Relaxed structures: TaRuRh2

In TaRuRh2, every Ru atom was replaced by Mn, Fe, Co or Os. Each began in the structure of TaRuRh2, and the atoms and the lattice relaxed within its symmetry.

TaRuRh2 (P4/mmm), relaxed in PBEsol (our DFT code):
{"group": "P4/mmm", "cell": {"a": 3.834, "c": 3.874}, "sites": [["Rh", "2e", 0, 0.5, 0.5], ["Ru", "1c", 0.5, 0.5, 0], ["Ta", "1a", 0, 0, 0]]}

TaRuRh2 (P4/mmm), relaxed in BEEF-vdW (VASP):
{"group": "P4/mmm", "cell": {"a": 3.889, "c": 3.941}, "sites": [["Rh", "2e", 0, 0.5, 0.5], ["Ru", "1c", 0.5, 0.5, 0], ["Ta", "1a", 0, 0, 0]]}

TaRuRh2 (P4/mmm), relaxed in HSE06 (our DFT code):
{"group": "P4/mmm", "cell": {"a": 3.827, "c": 3.895}, "sites": [["Rh", "2e", 0, 0.5, 0.5], ["Ru", "1c", 0.5, 0.5, 0], ["Ta", "1a", 0, 0, 0]]}

TaRuRh2 (P4/mmm), relaxed in HISS (our DFT code):
{"group": "P4/mmm", "cell": {"a": 3.815, "c": 3.885}, "sites": [["Rh", "2e", 0, 0.5, 0.5], ["Ru", "1c", 0.5, 0.5, 0], ["Ta", "1a", 0, 0, 0]]}

TaMnRh2 (P4/mmm), spin-polarized, relaxed in PBEsol (our DFT code):
{"group": "P4/mmm", "cell": {"a": 3.862, "c": 3.726}, "sites": [["Mn", "1c", 0.5, 0.5, 0], ["Rh", "2e", 0, 0.5, 0.5], ["Ta", "1a", 0, 0, 0]]}

TaMnRh2 (P4/mmm), spin-polarized, relaxed in BEEF-vdW (VASP) (doubtful):
{"group": "P4/mmm", "cell": {"a": 4.046, "c": 3.657}, "sites": [["Mn", "1c", 0.5, 0.5, 0], ["Rh", "2e", 0, 0.5, 0.5], ["Ta", "1a", 0, 0, 0]]}

TaMnRh2 (P4/mmm), spin-polarized, relaxed in r2SCAN (VASP) (doubtful):
{"group": "P4/mmm", "cell": {"a": 4.093, "c": 3.535}, "sites": [["Mn", "1c", 0.5, 0.5, 0], ["Rh", "2e", 0, 0.5, 0.5], ["Ta", "1a", 0, 0, 0]]}

TaMnRh2 (P4/mmm), spin-polarized, relaxed in HSE06 (our DFT code) (doubtful):
{"group": "P4/mmm", "cell": {"a": 4.126, "c": 3.492}, "sites": [["Mn", "1c", 0.5, 0.5, 0], ["Rh", "2e", 0, 0.5, 0.5], ["Ta", "1a", 0, 0, 0]]}

TaFeRh2 (P4/mmm), spin-polarized, relaxed in BEEF-vdW (VASP) (doubtful):
{"group": "P4/mmm", "cell": {"a": 3.937, "c": 3.749}, "sites": [["Fe", "1c", 0.5, 0.5, 0], ["Rh", "2e", 0, 0.5, 0.5], ["Ta", "1a", 0, 0, 0]]}

TaFeRh2 (P4/mmm), spin-polarized, relaxed in r2SCAN (VASP) (doubtful):
{"group": "P4/mmm", "cell": {"a": 3.936, "c": 3.68}, "sites": [["Fe", "1c", 0.5, 0.5, 0], ["Rh", "2e", 0, 0.5, 0.5], ["Ta", "1a", 0, 0, 0]]}

TaFeRh2 (P4/mmm), spin-polarized, relaxed in HSE06 (our DFT code) (doubtful):
{"group": "P4/mmm", "cell": {"a": 3.979, "c": 3.618}, "sites": [["Fe", "1c", 0.5, 0.5, 0], ["Rh", "2e", 0, 0.5, 0.5], ["Ta", "1a", 0, 0, 0]]}

TaFeRh2 (P4/mmm), spin-polarized, relaxed in HISS (our DFT code) (doubtful):
{"group": "P4/mmm", "cell": {"a": 3.996, "c": 3.583}, "sites": [["Fe", "1c", 0.5, 0.5, 0], ["Rh", "2e", 0, 0.5, 0.5], ["Ta", "1a", 0, 0, 0]]}

TaCoRh2 (P4/mmm), relaxed in BEEF-vdW (VASP):
{"group": "P4/mmm", "cell": {"a": 3.847, "c": 3.799}, "sites": [["Co", "1c", 0.5, 0.5, 0], ["Rh", "2e", 0, 0.5, 0.5], ["Ta", "1a", 0, 0, 0]]}

TaCoRh2 (P4/mmm), relaxed in r2SCAN (VASP):
{"group": "P4/mmm", "cell": {"a": 3.811, "c": 3.757}, "sites": [["Co", "1c", 0.5, 0.5, 0], ["Rh", "2e", 0, 0.5, 0.5], ["Ta", "1a", 0, 0, 0]]}

TaCoRh2 (P4/mmm), relaxed in HSE06 (our DFT code):
{"group": "P4/mmm", "cell": {"a": 3.799, "c": 3.726}, "sites": [["Co", "1c", 0.5, 0.5, 0], ["Rh", "2e", 0, 0.5, 0.5], ["Ta", "1a", 0, 0, 0]]}

TaCoRh2 (P4/mmm), relaxed in HISS (our DFT code):
{"group": "P4/mmm", "cell": {"a": 3.787, "c": 3.712}, "sites": [["Co", "1c", 0.5, 0.5, 0], ["Rh", "2e", 0, 0.5, 0.5], ["Ta", "1a", 0, 0, 0]]}

TaOsRh2 (P4/mmm), relaxed in BEEF-vdW (VASP):
{"group": "P4/mmm", "cell": {"a": 3.896, "c": 3.953}, "sites": [["Os", "1c", 0.5, 0.5, 0], ["Rh", "2e", 0, 0.5, 0.5], ["Ta", "1a", 0, 0, 0]]}

TaOsRh2 (P4/mmm), relaxed in r2SCAN (VASP):
{"group": "P4/mmm", "cell": {"a": 3.864, "c": 3.921}, "sites": [["Os", "1c", 0.5, 0.5, 0], ["Rh", "2e", 0, 0.5, 0.5], ["Ta", "1a", 0, 0, 0]]}

TaOsRh2 (P4/mmm), relaxed in HSE06 (our DFT code):
{"group": "P4/mmm", "cell": {"a": 3.838, "c": 3.91}, "sites": [["Os", "1c", 0.5, 0.5, 0], ["Rh", "2e", 0, 0.5, 0.5], ["Ta", "1a", 0, 0, 0]]}

TaOsRh2 (P4/mmm), relaxed in HISS (our DFT code):
{"group": "P4/mmm", "cell": {"a": 3.825, "c": 3.903}, "sites": [["Os", "1c", 0.5, 0.5, 0], ["Rh", "2e", 0, 0.5, 0.5], ["Ta", "1a", 0, 0, 0]]}

TaFeRh2 (P4/mmm), held on the lattice of TaRuRh2, spin-polarized, relaxed in PBEsol (our DFT code):
{"group": "P4/mmm", "cell": {"a": 3.834, "c": 3.874}, "sites": [["Fe", "1c", 0.5, 0.5, 0], ["Rh", "2e", 0, 0.5, 0.5], ["Ta", "1a", 0, 0, 0]]}

TaFeRh2 (P4/mmm), held on the lattice of TaRuRh2, spin-polarized, relaxed in BEEF-vdW (VASP):
{"group": "P4/mmm", "cell": {"a": 3.889, "c": 3.941}, "sites": [["Fe", "1c", 0.5, 0.5, 0], ["Rh", "2e", 0, 0.5, 0.5], ["Ta", "1a", 0, 0, 0]]}

TaFeRh2 (P4/mmm), held on the lattice of TaRuRh2, spin-polarized, relaxed in r2SCAN (VASP) (doubtful):
{"group": "P4/mmm", "cell": {"a": 3.854, "c": 3.905}, "sites": [["Fe", "1c", 0.5, 0.5, 0], ["Rh", "2e", 0, 0.5, 0.5], ["Ta", "1a", 0, 0, 0]]}

TaFeRh2 (P4/mmm), held on the lattice of TaRuRh2, spin-polarized, relaxed in HSE06 (our DFT code) (doubtful):
{"group": "P4/mmm", "cell": {"a": 3.827, "c": 3.895}, "sites": [["Fe", "1c", 0.5, 0.5, 0], ["Rh", "2e", 0, 0.5, 0.5], ["Ta", "1a", 0, 0, 0]]}

TaFeRh2 (P4/mmm), held on the lattice of TaRuRh2, spin-polarized, relaxed in HISS (our DFT code) (doubtful):
{"group": "P4/mmm", "cell": {"a": 3.815, "c": 3.885}, "sites": [["Fe", "1c", 0.5, 0.5, 0], ["Rh", "2e", 0, 0.5, 0.5], ["Ta", "1a", 0, 0, 0]]}
